Crystal record: In2Al5AsSb4P2 (Cm)

In2Al5AsSb4P2 was modelled from In2Al5AsSb6 (Cm; itself made from AlSb by substitution) by replacing 33.3% of the Sb by P in an ordered pattern.

Structure relaxed by PBEsol in our DFT code. Also run on that structure: the hybrid HSE06@PBE (GPAW). Relaxed separately: the machine-learned potential PET-MAD-S 1.6.

Computing times, on virtual CPUs of a shared Intel Xeon (Granite Rapids) server
Method | k-points | One run
PBEsol (our DFT code) | 6×3×3 | 3.2 min on 2 CPUs
HSE06@PBE (GPAW) | 3×2×1 | not given
PET-MAD-S 1.6 | n/a | under 1 s on 1 CPU
One run is the wall time to compute the 14-atom cell from scratch, at fixed geometry with those k-points, plus any analysis of its bands, orbitals and charges, which differs between methods.

The formation energy's elemental references include orthorhombic P.

Monoclinic, Cm (No. 8), with a = 18.386 Å, b = 4.228 Å, c = 10.382 Å, β = 111.9°
Al 2a (0.0116, 0, 0.0064), 2a (0.7094, 0, 0.1138), 2a (0.2976, 0, 0.8775), 2a (0.8643, 0, 0.5605), 2a (0.4150, 0, 0.2928)
As 2a (0.2815, 0, 0.1030)
In 2a (0.5604, 0, 0.7223), 2a (0.1412, 0, 0.4289)
P 2a (0.5718, 0, 0.9779), 2a (0.4225, 0, 0.5296)
Sb 2a (0.1506, 0, 0.6999), 2a (0.7209, 0, 0.3745), 2a (0.8666, 0, 0.8189), 2a (0.9868, 0, 0.2438)

Band gap (eV): PBEsol gives 0.49, HSE06@PBE gives 1.22
Formation energy (eV/atom): PBEsol gives −0.200, PET-MAD-S 1.6 gives −0.346
Volume per atom (Å³): PBEsol gives 26.75, PET-MAD-S 1.6 gives 27.01
Bulk modulus (GPa): PET-MAD-S 1.6 gives 57

In PBEsol the gap is indirect; the valence edge is mainly Sb p.

At 0 K, PET-MAD-S 1.6 finds no imaginary vibration in a supercell of 56 atoms. Its PBEsol energy of mixing from In2Al5AsSb6 and In2Al5AsP6 in the P1 structure is +35 meV/atom.